Relaxed structures: ZrVO4F

In ZrVO4F, one V atom in 4 was replaced by Nb or Hf. All runs used one cell of 28 atoms, in which the atoms and the lattice relaxed.

ZrVO4F (C2/m), relaxed in r2SCAN+rVV10:
{"group": "C2/m", "cell": {"a": 8.982, "b": 6.764, "c": 6.485, "beta": 108.4}, "sites": [["F", "4i", 0.0164, 0, 0.8286], ["O", "4i", 0.0423, 0.5, 0.7614], ["O", "4i", 0.25, 0, 0.4442], ["O", "8j", 0.2053, 0.3088, 0.1499], ["V", "4i", 0.1523, 0.5, 0.2909], ["Zr", "4i", 0.2145, 0, 0.1027]]}

Nb substituting for V in ZrVO4F (C2/m), 1 in 4, relaxed in HSE06:
28
Lattice="0 -6.7944 0 2.4269 3.3972 6.2056 -9.0901 0 0.0361" pbc="T T T"
Zr -7.334 0 0.636
Zr -2.82 -3.397 0.724
O -3.011 -5.492 0.994
O -7.508 -4.688 0.963
O -7.508 -2.107 0.963
O -3.011 -1.302 0.994
F -0.559 0 1.02
F -5.037 -3.397 1.105
O -0.846 -3.397 1.372
O -5.404 0 1.49
V -8.305 -3.397 1.799
V -3.775 0 1.84
O -7.759 0 2.64
O -3.141 -3.397 2.811
O 1.015 -3.397 3.4
O -3.452 0 3.462
V -2.887 -3.397 4.449
Nb 1.664 0 4.364
O -1.269 -3.397 4.803
O -5.67 0 4.788
F -6.179 -3.397 5.187
F -1.601 0 5.223
O -3.664 -2.105 5.292
O 0.803 -1.349 5.286
O 0.803 1.349 5.286
O -3.664 2.105 5.292
Zr 0.645 -3.397 5.6
Zr -3.811 0 5.599

Nb substituting for V in ZrVO4F (C2/m), 1 in 4, relaxed in PBEsol:
28
Lattice="0 -6.8064 0 2.4339 3.4032 6.1886 -9.0835 0 0.0232" pbc="T T T"
Zr -7.332 0 0.599
Zr -2.815 -3.403 0.689
O -2.991 -5.498 0.988
O -7.48 -4.701 0.955
O -7.48 -2.105 0.955
O -2.991 -1.308 0.988
F -0.538 0 1.03
F -5.016 -3.403 1.11
O -0.842 -3.403 1.344
O -5.406 0 1.457
V -8.289 -3.403 1.786
V -3.769 0 1.829
O -7.747 0 2.607
O -3.122 -3.403 2.772
O 1.007 -3.403 3.421
O -3.454 0 3.47
V -2.882 -3.403 4.427
Nb 1.666 0 4.353
O -1.257 -3.403 4.808
O -5.657 0 4.781
F -6.182 -3.403 5.141
F -1.606 0 5.182
O -3.674 -2.104 5.265
O 0.788 -1.35 5.272
O 0.788 1.35 5.272
O -3.674 2.104 5.265
Zr 0.655 -3.403 5.6
Zr -3.797 0 5.597

Nb substituting for V in ZrVO4F (C2/m), 1 in 4, relaxed in r2SCAN:
28
Lattice="0 -6.8131 0 2.4368 3.4066 6.2258 -9.0985 0 0.025" pbc="T T T"
Zr -7.35 0 0.628
Zr -2.824 -3.407 0.719
O -3.023 -5.505 0.984
O -7.52 -4.704 0.953
O -7.52 -2.109 0.953
O -3.023 -1.308 0.984
F -0.558 0 1.022
F -5.044 -3.407 1.103
O -0.856 -3.407 1.398
O -5.426 0 1.506
V -8.309 -3.407 1.801
V -3.78 0 1.842
O -7.794 0 2.635
O -3.164 -3.407 2.805
O 1.043 -3.407 3.428
O -3.427 0 3.475
Nb 1.675 0 4.374
V -2.884 -3.407 4.453
O -1.251 -3.407 4.797
O -5.656 0 4.778
F -6.172 -3.407 5.185
F -1.588 0 5.226
O -3.656 -2.109 5.308
O 0.819 -1.35 5.316
O 0.819 1.35 5.316
O -3.656 2.108 5.308
Zr 0.659 -3.407 5.609
Zr -3.798 0 5.605

Nb substituting for V in ZrVO4F (C2/m), 1 in 4, relaxed in r2SCAN+rVV10:
28
Lattice="0 -6.7905 0 2.4403 3.3953 6.2161 -9.0682 0 0.0079" pbc="T T T"
Zr -7.33 0 0.607
Zr -2.812 -3.395 0.702
O -7.495 -4.688 0.933
O -7.495 -2.103 0.933
O -3.018 -5.489 0.968
O -3.018 -1.302 0.968
F -0.553 0 1.023
F -5.025 -3.395 1.096
O -0.856 -3.395 1.415
O -5.417 0 1.512
V -8.279 -3.395 1.79
V -3.77 0 1.837
O -7.784 0 2.612
O -3.163 -3.395 2.787
O 1.062 -3.395 3.43
O -3.393 0 3.462
V -2.864 -3.395 4.429
Nb 1.683 0 4.359
O -5.618 0 4.741
O -1.23 -3.395 4.763
F -6.141 -3.395 5.153
F -1.571 0 5.202
O -3.63 -2.102 5.294
O 0.831 -1.342 5.316
O 0.831 1.342 5.316
O -3.63 2.102 5.294
Zr 0.665 -3.395 5.604
Zr -3.771 0 5.591

Hf substituting for V in ZrVO4F (C2/m), 1 in 4, spin-polarized, relaxed in HSE06:
28
Lattice="0 -6.7801 0 2.5404 3.39 6.2786 -9.1365 0 -0.1106" pbc="T T T"
Zr -7.424 0 0.478
Zr -2.77 -3.39 0.637
O -7.535 -4.652 0.805
O -7.535 -2.129 0.805
O -3.085 -5.478 0.993
O -3.085 -1.302 0.993
F -0.609 0 0.978
F -4.988 -3.39 1.097
O -0.814 -3.39 1.418
O -5.448 0 1.401
V -8.331 -3.39 1.684
V -3.855 0 1.771
O -7.8 0 2.406
O -3.046 -3.39 2.794
O 1.107 -3.39 3.429
O -3.605 0 3.492
Hf -7.332 0 4.229
V -2.788 -3.39 4.429
O -5.401 0 4.61
O -1.171 -3.39 4.814
F -6.13 -3.39 5.078
F -1.554 0 5.218
O -3.559 -2.104 5.286
O -3.559 2.104 5.286
O 0.886 -1.33 5.412
O 0.886 1.33 5.412
Zr 0.738 -3.39 5.608
Zr -3.675 0 5.68

Hf substituting for V in ZrVO4F (C2/m), 1 in 4, spin-polarized, relaxed in PBEsol:
28
Lattice="0 -6.7875 0 2.4836 3.3937 6.2655 -9.1093 0 -0.0388" pbc="T T T"
Zr -7.387 0 0.471
Zr -2.788 -3.394 0.639
O -7.488 -4.674 0.885
O -7.488 -2.114 0.885
O -3.026 -5.483 1.03
O -3.026 -1.305 1.03
F -0.51 0 1.026
F -4.971 -3.394 1.129
O -0.821 -3.394 1.362
O -5.452 0 1.416
V -8.304 -3.394 1.747
V -3.821 0 1.818
O -7.625 0 2.459
O -3.041 -3.394 2.786
O 1.022 -3.394 3.447
O -3.601 0 3.5
V -2.836 -3.394 4.441
Hf 1.733 0 4.383
O -5.508 0 4.766
O -1.223 -3.394 4.878
F -6.208 -3.394 5.108
F -1.623 0 5.215
O -3.639 -2.105 5.292
O -3.639 2.105 5.292
O 0.783 -1.346 5.397
O 0.783 1.346 5.397
Zr 0.685 -3.394 5.667
Zr -3.742 0 5.707

Hf substituting for V in ZrVO4F (C2/m), 1 in 4, spin-polarized, relaxed in r2SCAN:
28
Lattice="0 -6.794 0 2.5223 3.397 6.2959 -9.1455 0 -0.0809" pbc="T T T"
Zr -7.434 0 0.492
Zr -2.782 -3.397 0.645
O -7.544 -4.668 0.837
O -7.544 -2.126 0.837
O -3.079 -5.488 1.001
O -3.079 -1.306 1.001
F -0.578 0 0.996
F -5.002 -3.397 1.114
O -0.828 -3.397 1.428
O -5.471 0 1.424
V -8.34 -3.397 1.724
V -3.855 0 1.792
O -7.775 0 2.448
O -3.072 -3.397 2.798
O 1.1 -3.397 3.455
O -3.595 0 3.505
Hf -7.362 0 4.29
V -2.815 -3.397 4.447
O -5.451 0 4.678
O -1.188 -3.397 4.838
F -6.164 -3.397 5.111
F -1.576 0 5.236
O -3.591 -2.106 5.313
O -3.591 2.106 5.313
O 0.864 -1.336 5.431
O 0.864 1.336 5.431
Zr 0.723 -3.397 5.638
Zr -3.704 0 5.709

Hf substituting for V in ZrVO4F (C2/m), 1 in 4, spin-polarized, relaxed in r2SCAN+rVV10:
28
Lattice="0 -6.7715 0 2.5289 3.3857 6.2851 -9.113 0 -0.1035" pbc="T T T"
Zr -7.415 0 0.472
Zr -2.766 -3.386 0.632
O -7.52 -4.653 0.813
O -7.52 -2.118 0.813
O -3.079 -5.471 0.973
O -3.079 -1.3 0.973
F -0.586 0 0.998
F -4.986 -3.386 1.105
O -5.465 0 1.431
O -0.831 -3.386 1.452
V -8.308 -3.386 1.708
V -3.846 0 1.78
O -7.78 0 2.423
O -3.078 -3.386 2.777
O 1.128 -3.386 3.455
O -3.549 0 3.487
Hf -7.311 0 4.249
V -2.792 -3.386 4.42
O -5.401 0 4.633
O -1.162 -3.386 4.791
F -6.124 -3.386 5.078
F -1.548 0 5.212
O -3.558 -2.098 5.296
O -3.558 2.098 5.296
O 0.892 -1.328 5.427
O 0.892 1.328 5.427
Zr 0.732 -3.386 5.628
Zr -3.669 0 5.69
